Relaxed structures: Nb4W5Mo

In Nb4W5Mo, every Mo atom was replaced by Co or Ta. Each began in the structure of Nb4W5Mo, and the atoms and the lattice relaxed within its symmetry.

Nb4W5Co (P4/mmm), spin-polarized, relaxed in PBEsol (VASP):
{"group": "P4/mmm", "cell": {"a": 3.192, "c": 15.527}, "sites": [["Co", "1b", 0, 0, 0.5], ["Nb", "2g", 0, 0, 0.1035], ["Nb", "2g", 0, 0, 0.31], ["W", "1c", 0.5, 0.5, 0], ["W", "2h", 0.5, 0.5, 0.2081], ["W", "2h", 0.5, 0.5, 0.413]]}
